Computed properties of Ti3Al2 (R-3m)

The starting structure is a calculated one from the Alexandria database (agm005529998).

How was it computed?
The geometry is from r2SCAN (our DFT code, 500 eV cutoff) under symmetry constraints. Single-point runs followed with the hybrid HSE03 (VASP).

Computing times, on virtual CPUs of a shared AMD EPYC server
Method | k-points | One run
r2SCAN (our DFT code) | 10×10×10 | 58 s on 1 CPU
r2SCAN (VASP) | 10×10×10 | not given
r2SCAN (our DFT code, second run) | 10×10×10 | 50 s on 1 CPU
SCAN+rVV10 (VASP) | 10×10×10 | not given
HSE03 (VASP) | 8×8×8 | not given
HSE06 (VASP) | 8×8×8 | not given
PBEsol+DMFT (w2dynamics) | 12×12×12 | not given
One run is the wall time to compute the 5-atom cell from scratch, at fixed geometry with those k-points, plus any analysis of its bands, orbitals and charges, which differs between methods. HSE03 (VASP) takes its exact exchange from every second k-point along each axis. HSE06 (VASP) takes its exact exchange from every second k-point along each axis. DMFT's k-points and times are for primitive cells, which can have fewer atoms, and one run covers its bands and all the iterations of its loop.

r2SCAN tends to overstate a metal's moments. HSE03 tends to make a metal's bands too wide and its moments too large, so a GGA is often nearer to measurement. HSE03 is the screened hybrid HSE with about the range that was first printed for it, which is shorter than HSE06's. Bulk Ti3Al2 was computed with parallel spins. At its relaxed geometry under PBEsol, one antiparallel start ends within 15 meV per magnetic atom, so the true order is left open. That test may not hold for r2SCAN, which finds much larger moments.

Where are the atoms?
{"space_group": "R-3m (No. 166, hexagonal axes)", "abc_angstrom": [4.481, 4.481, 14.239], "angles": [90, 90, 120], "sites": [["Al", "6c", 0, 0, 0.4057], ["Ti", "3a", 0, 0, 0], ["Ti", "6c", 0, 0, 0.2005]]}

What does the calculation predict?
Property | Method and value
Formation energy (eV/atom) | r2SCAN gives −0.365
Spin moment per atom (μB) | r2SCAN gives 0.30, HSE03 gives 0.31
Volume per atom (Å³) | r2SCAN gives 16.50

It has no band gap in r2SCAN, and the states at the Fermi level are mainly Ti d. It has none in HSE03 either. Local-orbital LDA in the program SIESTA disagrees on the spin moment per atom, giving 0.00 μB. The force field EAM disagrees on the volume per atom, giving 17.94 Å³. The hybrid HSE03 in our DFT code has no result, as its electronic state failed the program's own checks. The hybrid HSE06 in our DFT code has no result, as its electronic state failed the program's own checks. Dynamical mean-field theory (PBEsol+DMFT in w2dynamics; U = 3.7 eV and J = 0.57 eV on Ti d) describes the paramagnet at 600 K. Such results depend on U and J. The paramagnet is a Fermi liquid. It has a mass enhancement of 1.3 and no large unscreened d moment.

What is known of its stability?
At 0 K, r2SCAN finds no imaginary vibration at the zone centre, though the machine-learned potential PET-OMat-S finds a vibration that is very soft or unstable.